Relaxed structures: Co3Al

Films of Co3Al with (11-20) faces were cut to different thicknesses. Each has the bulk's composition, and bare surfaces. The in-plane lattice was held at the bulk's, and all atoms relaxed.

Co3Al (P-6m2), spin-polarized, relaxed in PBEsol (VASP):
{"group": "P-6m2", "cell": {"a": 2.566, "c": 7.774}, "sites": [["Al", "1f", "2/3", "1/3", 0.5], ["Co", "1c", "1/3", "2/3", 0], ["Co", "2g", 0, 0, 0.2451]]}

The (11-20) surface of Co3Al (P-6m2), 3.8 Å film, spin-polarized, relaxed in PBEsol (VASP):
12
Lattice="7.7742 0 0 0 4.4452 0 0 0 15.5658" pbc="T T F"
Al 3.887 3.715 6.331
Co 0 0.772 6.635
Co 1.888 2.206 6.644
Co 5.886 2.206 6.644
Al 3.887 1.451 7.783
Co 0 3.022 7.783
Co 1.949 4.423 7.783
Co 5.825 4.423 7.783
Co 0 0.772 8.931
Co 1.888 2.206 8.921
Co 5.886 2.206 8.921
Al 3.887 3.715 9.235

The (11-20) surface of Co3Al (P-6m2), 5.1 Å film, spin-polarized, relaxed in PBEsol (VASP):
16
Lattice="7.7742 0 0 0 4.4452 0 0 0 16.8486" pbc="T T F"
Al 3.887 3.678 6.273
Co 0 0.832 6.728
Co 1.882 2.227 6.735
Co 5.892 2.227 6.735
Al 3.887 1.43 7.705
Co 1.966 4.405 7.703
Co 5.808 4.405 7.703
Co 0 3.022 7.802
Co 0 0.799 9.047
Co 1.966 2.183 9.146
Co 5.808 2.183 9.146
Al 3.887 3.653 9.143
Co 1.882 0.005 10.114
Co 5.892 0.005 10.114
Co 0 3.054 10.12
Al 3.887 1.455 10.576

The (11-20) surface of Co3Al (P-6m2), 6.4 Å film, spin-polarized, relaxed in PBEsol (VASP):
20
Lattice="7.7742 0 0 0 4.4452 0 0 0 18.1315" pbc="T T F"
Al 3.887 3.689 6.219
Co 0 0.773 6.7
Co 1.849 2.254 6.687
Co 5.926 2.254 6.687
Al 3.887 1.453 7.626
Co 1.935 4.425 7.746
Co 5.839 4.425 7.746
Co 0 3 7.846
Co 0 0.747 9.066
Co 1.953 2.181 9.066
Co 5.822 2.181 9.066
Al 3.887 3.687 9.066
Co 0 3 10.285
Co 1.935 4.425 10.385
Co 5.839 4.425 10.385
Al 3.887 1.453 10.506
Co 0 0.773 11.431
Co 1.849 2.254 11.445
Co 5.926 2.254 11.445
Al 3.887 3.689 11.912

The (11-20) surface of Co3Al (P-6m2), 7.7 Å film, spin-polarized, relaxed in PBEsol (VASP):
24
Lattice="7.7742 0 0 0 4.4452 0 0 0 19.4144" pbc="T T F"
Al 3.887 3.673 6.223
Co 0 0.79 6.735
Co 1.847 2.272 6.725
Co 5.927 2.272 6.725
Al 3.887 1.439 7.602
Co 1.941 4.44 7.749
Co 5.833 4.44 7.749
Co 0 3.014 7.887
Al 3.887 3.667 9.014
Co 0 0.749 9.092
Co 1.937 2.179 9.101
Co 5.838 2.179 9.101
Co 0 2.972 10.322
Co 1.937 4.402 10.313
Co 5.838 4.402 10.313
Al 3.887 1.444 10.4
Co 0 0.791 11.527
Co 1.941 2.218 11.665
Co 5.833 2.218 11.665
Al 3.887 3.662 11.812
Co 1.847 0.05 12.689
Co 5.927 0.05 12.689
Co 0 3.013 12.679
Al 3.887 1.451 13.192
